Monoclinic TaNbW2SSe7 from first principles

This crystal was derived from Nb2W2SSe7 (Pm; itself made from WSe2 by substitution) by replacing 50% of the Nb by Ta in an ordered pattern.

The geometry is from r2SCAN+D3(BJ) (VASP, 450 eV cutoff) under symmetry constraints. Values from PBE+D3(BJ) (VASP) follow a separate relaxation.

Computing times, on virtual CPUs of a shared server
Method | k-points | One run
r2SCAN+D3(BJ) (VASP) | 5×9×3 | not given
r2SCAN+D3(BJ) (GPAW) | 5×9×3 | 3.9 min on 8 CPUs
PBE+D3(BJ) (VASP) | 5×9×3 | not given
r2SCAN+rVV10 (VASP) | 5×9×3 | not given
One run is the wall time to compute the 12-atom cell from scratch, at fixed geometry with those k-points, plus any analysis of its bands, orbitals and charges, which differs between methods.

The density of states is a broadened average over interpolated bands, and can be 20% or more from the value at the Fermi level itself. The formation energy's elemental references include the S8 molecule.

Property | r2SCAN+D3(BJ) | PBE+D3(BJ)
Formation energy (eV/atom) | −0.806 | −0.719
Volume per atom (Å³) | 21.01 | 20.23
Density of states within 0.4 eV of E_F (states/eV per atom) | 0.33 | 0.37

It has no band gap in r2SCAN+D3(BJ), and the states at the Fermi level are mainly Nb d and Ta d. The tight-binding model GFN1-xTB disagrees on the volume per atom, giving 18.21 Å³.

The crystal is monoclinic (Pm). Its primitive cell in extended XYZ format, in Å:
12
Lattice="-5.823 0 0.0069 0 -3.3578 0 -0.0151 0 12.894" pbc="T T T"
S -0.967 -1.679 4.747
Se -0.974 -1.679 1.593
Se -1.962 0 8.003
Se -1.962 0 11.322
Se -3.878 0 1.638
Se -4.87 -1.679 7.946
Se -3.876 0 4.907
Se -4.864 -1.679 11.388
Ta -0.932 -1.679 9.663
Nb -3.954 0 9.663
W -1.914 0 3.265
W -4.876 -1.679 3.269